Relaxed structures: Cu2ZnSnSe4

Biaxial strain was applied to Cu2ZnSnSe4 in the (100) plane. Positive strain is tensile. The atoms and the rest of the lattice relaxed, so that the only stress is the imposed one.

Cu2ZnSnSe4 (I-4), relaxed in vdW-DF3-opt1 (Quantum ESPRESSO):
{"group": "I-4", "cell": {"a": 5.683, "c": 11.365}, "sites": [["Cu", "2a", 0, 0, 0], ["Cu", "2d", 0, 0.5, 0.75], ["Se", "8g", 0.2294, 0.261, 0.8808], ["Sn", "2c", 0, 0.5, 0.25], ["Zn", "2b", 0, 0, 0.5]]}

Cu2ZnSnSe4 (I-4), -0.5% biaxial strain in the (100) plane, relaxed in r2SCAN (our DFT code):
{"group": "C2", "cell": {"a": 8.063, "b": 11.327, "c": 5.67, "beta": 134.68}, "sites": [["Cu", "2a", 0, 0.9997, 0], ["Cu", "2b", 0, 0.75, 0.5], ["Se", "4c", 0.2336, 0.88, 0.9743], ["Se", "4c", 0.2412, 0.62, 0.5084], ["Sn", "2b", 0, 0.25, 0.5], ["Zn", "2a", 0, 0.5003, 0]]}

Cu2ZnSnSe4 (I-4), -0.5% biaxial strain in the (100) plane, relaxed in PBEsol (our DFT code):
{"group": "C2", "cell": {"a": 8.008, "b": 11.259, "c": 5.63, "beta": 134.67}, "sites": [["Cu", "2a", 0, 0.9997, 0], ["Cu", "2b", 0, 0.75, 0.5], ["Se", "4c", 0.2297, 0.8808, 0.9686], ["Se", "4c", 0.2395, 0.6192, 0.5107], ["Sn", "2b", 0, 0.25, 0.5], ["Zn", "2a", 0, 0.5003, 0]]}

Cu2ZnSnSe4 (I-4), -0.5% biaxial strain in the (100) plane, relaxed in r2SCAN+rVV10 (our DFT code):
{"group": "C2", "cell": {"a": 8.025, "b": 11.272, "c": 5.642, "beta": 134.67}, "sites": [["Cu", "2a", 0, 0.9997, 0], ["Cu", "2b", 0, 0.75, 0.5], ["Se", "4c", 0.2331, 0.8802, 0.9732], ["Se", "4c", 0.2408, 0.6198, 0.5086], ["Sn", "2b", 0, 0.25, 0.5], ["Zn", "2a", 0, 0.5003, 0]]}

Cu2ZnSnSe4 (I-4), -0.5% biaxial strain in the (100) plane, relaxed in HSE06 (VASP):
{"group": "C2", "cell": {"a": 8.11, "b": 11.366, "c": 5.703, "beta": 134.68}, "sites": [["Cu", "2a", 0, 0.9996, 0], ["Cu", "2b", 0, 0.7501, 0.5], ["Se", "4c", 0.2395, 0.8788, 0.9832], ["Se", "4c", 0.2443, 0.6212, 0.5059], ["Sn", "2b", 0, 0.2499, 0.5], ["Zn", "2a", 0, 0.5004, 0]]}

Cu2ZnSnSe4 (I-4), +0.5% biaxial strain in the (100) plane, relaxed in r2SCAN (our DFT code):
{"group": "C2", "cell": {"a": 8.054, "b": 11.44, "c": 5.663, "beta": 134.68}, "sites": [["Cu", "2a", 0, 0.0003, 0], ["Cu", "2b", 0, 0.25, 0.5], ["Se", "4c", 0.2337, 0.1202, 0.9743], ["Se", "4c", 0.2412, 0.3798, 0.5085], ["Sn", "2b", 0, 0.75, 0.5], ["Zn", "2a", 0, 0.4997, 0]]}

Cu2ZnSnSe4 (I-4), +0.5% biaxial strain in the (100) plane, relaxed in PBEsol (our DFT code):
{"group": "C2", "cell": {"a": 7.996, "b": 11.373, "c": 5.622, "beta": 134.67}, "sites": [["Cu", "2a", 0, 0.0003, 0], ["Cu", "2b", 0, 0.25, 0.5], ["Se", "4c", 0.2296, 0.1194, 0.9685], ["Se", "4c", 0.2396, 0.3806, 0.5109], ["Sn", "2b", 0, 0.75, 0.5], ["Zn", "2a", 0, 0.4997, 0]]}

Cu2ZnSnSe4 (I-4), +0.5% biaxial strain in the (100) plane, relaxed in r2SCAN+rVV10 (our DFT code):
{"group": "C2", "cell": {"a": 8.014, "b": 11.385, "c": 5.634, "beta": 134.67}, "sites": [["Cu", "2a", 0, 0.0003, 0], ["Cu", "2b", 0, 0.25, 0.5], ["Se", "4c", 0.233, 0.12, 0.9733], ["Se", "4c", 0.2408, 0.38, 0.5087], ["Sn", "2b", 0, 0.75, 0.5], ["Zn", "2a", 0, 0.4997, 0]]}

Cu2ZnSnSe4 (I-4), +0.5% biaxial strain in the (100) plane, relaxed in HSE06 (VASP):
{"group": "C2", "cell": {"a": 8.101, "b": 11.48, "c": 5.697, "beta": 134.68}, "sites": [["Cu", "2a", 0, 0.0004, 0], ["Cu", "2b", 0, 0.2499, 0.5], ["Se", "4c", 0.2396, 0.1214, 0.9834], ["Se", "4c", 0.2444, 0.3786, 0.5059], ["Sn", "2b", 0, 0.7501, 0.5], ["Zn", "2a", 0, 0.4997, 0]]}

Cu2ZnSnSe4 (I-4), +1% biaxial strain in the (100) plane, relaxed in r2SCAN (our DFT code):
{"group": "C2", "cell": {"a": 8.049, "b": 11.497, "c": 5.628, "beta": 134.35}, "sites": [["Cu", "2a", 0, 0.0006, 0], ["Cu", "2b", 0, 0.2499, 0.5], ["Se", "4c", 0.2341, 0.1202, 0.9745], ["Se", "4c", 0.2415, 0.3798, 0.5092], ["Sn", "2b", 0, 0.7501, 0.5], ["Zn", "2a", 0, 0.4995, 0]]}

Cu2ZnSnSe4 (I-4), +1% biaxial strain in the (100) plane, relaxed in PBEsol (our DFT code):
{"group": "C2", "cell": {"a": 7.99, "b": 11.429, "c": 5.585, "beta": 134.33}, "sites": [["Cu", "2a", 0, 0.0005, 0], ["Cu", "2b", 0, 0.25, 0.5], ["Se", "4c", 0.23, 0.1194, 0.9686], ["Se", "4c", 0.2399, 0.3806, 0.5118], ["Sn", "2b", 0, 0.75, 0.5], ["Zn", "2a", 0, 0.4995, 0]]}

Cu2ZnSnSe4 (I-4), +1% biaxial strain in the (100) plane, relaxed in vdW-DF3-opt1 (Quantum ESPRESSO):
{"group": "C2", "cell": {"a": 8.024, "b": 11.479, "c": 5.608, "beta": 134.33}, "sites": [["Cu", "2a", 0, 0.0005, 0], ["Cu", "2b", 0, 0.25, 0.5], ["Se", "4c", 0.2302, 0.1194, 0.9686], ["Se", "4c", 0.2397, 0.3806, 0.5114], ["Sn", "2b", 0, 0.75, 0.5], ["Zn", "2a", 0, 0.4995, 0]]}

Cu2ZnSnSe4 (I-4), +1% biaxial strain in the (100) plane, relaxed in r2SCAN+rVV10 (our DFT code):
{"group": "C2", "cell": {"a": 8.008, "b": 11.442, "c": 5.598, "beta": 134.34}, "sites": [["Cu", "2a", 0, 0.0006, 0], ["Cu", "2b", 0, 0.2499, 0.5], ["Se", "4c", 0.2335, 0.1201, 0.9734], ["Se", "4c", 0.2412, 0.3799, 0.5095], ["Sn", "2b", 0, 0.7501, 0.5], ["Zn", "2a", 0, 0.4994, 0]]}

Cu2ZnSnSe4 (I-4), +1% biaxial strain in the (100) plane, relaxed in HSE06 (VASP):
{"group": "C2", "cell": {"a": 8.097, "b": 11.537, "c": 5.662, "beta": 134.37}, "sites": [["Cu", "2a", 0, 0.0007, 0], ["Cu", "2b", 0, 0.2499, 0.5], ["Se", "4c", 0.2402, 0.1215, 0.9837], ["Se", "4c", 0.2448, 0.3785, 0.5066], ["Sn", "2b", 0, 0.7501, 0.5], ["Zn", "2a", 0, 0.4993, 0]]}

Cu2ZnSnSe4 (I-4), +1% biaxial strain in the (100) plane, other dimensions held, relaxed in r2SCAN (our DFT code):
{"group": "C2", "cell": {"a": 8.099, "b": 11.497, "c": 5.699, "beta": 134.71}, "sites": [["Cu", "2a", 0, 0.0003, 0], ["Cu", "2b", 0, 0.25, 0.5], ["Se", "4c", 0.2341, 0.1203, 0.9751], ["Se", "4c", 0.2416, 0.3797, 0.5084], ["Sn", "2b", 0, 0.75, 0.5], ["Zn", "2a", 0, 0.4997, 0]]}

Cu2ZnSnSe4 (I-4), +1% biaxial strain in the (100) plane, other dimensions held, relaxed in PBEsol (our DFT code):
{"group": "C2", "cell": {"a": 8.043, "b": 11.429, "c": 5.659, "beta": 134.71}, "sites": [["Cu", "2a", 0, 0.0002, 0], ["Cu", "2b", 0, 0.25, 0.5], ["Se", "4c", 0.2298, 0.1195, 0.9691], ["Se", "4c", 0.2399, 0.3805, 0.5109], ["Sn", "2b", 0, 0.75, 0.5], ["Zn", "2a", 0, 0.4998, 0]]}

Cu2ZnSnSe4 (I-4), +1% biaxial strain in the (100) plane, other dimensions held, relaxed in r2SCAN+rVV10 (our DFT code):
{"group": "C2", "cell": {"a": 8.06, "b": 11.442, "c": 5.671, "beta": 134.71}, "sites": [["Cu", "2a", 0, 0.0003, 0], ["Cu", "2b", 0, 0.25, 0.5], ["Se", "4c", 0.2334, 0.1201, 0.974], ["Se", "4c", 0.2411, 0.3799, 0.5085], ["Sn", "2b", 0, 0.75, 0.5], ["Zn", "2a", 0, 0.4998, 0]]}

Cu2ZnSnSe4 (I-4), +1% biaxial strain in the (100) plane, other dimensions held, relaxed in HSE06 (VASP):
{"group": "C2", "cell": {"a": 8.146, "b": 11.537, "c": 5.732, "beta": 134.71}, "sites": [["Cu", "2a", 0, 0.0003, 0], ["Cu", "2b", 0, 0.25, 0.5], ["Se", "4c", 0.2404, 0.1215, 0.9846], ["Se", "4c", 0.2448, 0.3785, 0.5054], ["Sn", "2b", 0, 0.7501, 0.5], ["Zn", "2a", 0, 0.4997, 0]]}
